Crystal record: Sc4TiC4 (I4/m)

This crystal was modelled from Sc4TiN4 (I4/m) by replacing N by C.

r2SCAN: meta-GGA DFT (our DFT code), gave the structure
PBEsol: plane-wave DFT (our DFT code), relaxed for itself

Computing times, on virtual CPUs of a shared AMD EPYC server
Method | k-points | One run
r2SCAN (our DFT code) | 9×9×9 | 94 s on 1 CPU
PBEsol (our DFT code) | 9×9×9 | 64 s on 1 CPU
OFR2 (VASP) | 9×9×9 | not given
MS2 (VASP) | 9×9×9 | not given
HSE06 (our DFT code) | 9×9×9 | 2.4 min on 12 CPUs
HISS (our DFT code) | 9×9×9 | 2.2 min on 12 CPUs
PBEsol+DMFT (w2dynamics) | 8×8×8 | not given
One run is the wall time to compute the 9-atom cell from scratch, at fixed geometry with those k-points, plus any analysis of its bands, orbitals and charges, which differs between methods. DMFT's k-points and times are for primitive cells, which can have fewer atoms, and one run covers its bands and all the iterations of its loop.

The formation energy's elemental references include diamond-cubic C. The resistivity is only the part that phonons cause in a perfect, ordered crystal, by the Boltzmann equation with harmonic phonons and no thermal expansion. In tests, half of 74 compounds measured 1.1 to 2 times r2SCAN's value, or 1.2 to 2.1 times PBEsol's, in part from their defects. A quarter measured more, carbides often several times as much, and a few about a third less than was computed. With a mean free path under about 3 nm a real metal's resistivity begins to saturate. That is left out, and may be why PBEsol puts titanium's and vanadium's about 25% high. Vanadium's is 60% high in r2SCAN, which makes its coupling too strong. The mean over directions is the inverse of the mean conductivity, and is near a polycrystal's value.

data_Sc4TiC4
_symmetry_space_group_name_H-M 'I4/m'
_symmetry_Int_Tables_number 87
_cell_length_a 7.294
_cell_length_b 7.294
_cell_length_c 4.654
_cell_angle_alpha 90
_cell_angle_beta 90
_cell_angle_gamma 90
loop_
_atom_site_label
_atom_site_fract_x
_atom_site_fract_y
_atom_site_fract_z
C1 0.2789 0.0937 0
Sc1 0.188 0.3893 0
Ti1 0 0 0

At 0 K, r2SCAN finds no imaginary vibration in a supercell of 576 atoms.

Formation energy (eV/atom): r2SCAN gives −0.597, PBEsol gives −0.462
Volume per atom (Å³): r2SCAN gives 13.76, PBEsol gives 13.30
Resistivity from phonons at 300 K (mean over directions), in μΩ cm: r2SCAN gives 84.1, PBEsol gives 55.6
Bulk modulus (GPa): PBEsol gives 134

It has no band gap in r2SCAN, and the states at the Fermi level are mainly C p and Sc d. It has none in HSE06 or HISS either. Dynamical mean-field theory (PBEsol+DMFT in w2dynamics; U = 4.6 eV and J = 0.57 eV on Ti d) describes the paramagnet at 600 K. Such results depend on U and J. The paramagnet is a Fermi liquid. It has a mass enhancement of 1.1 and no large unscreened d moment.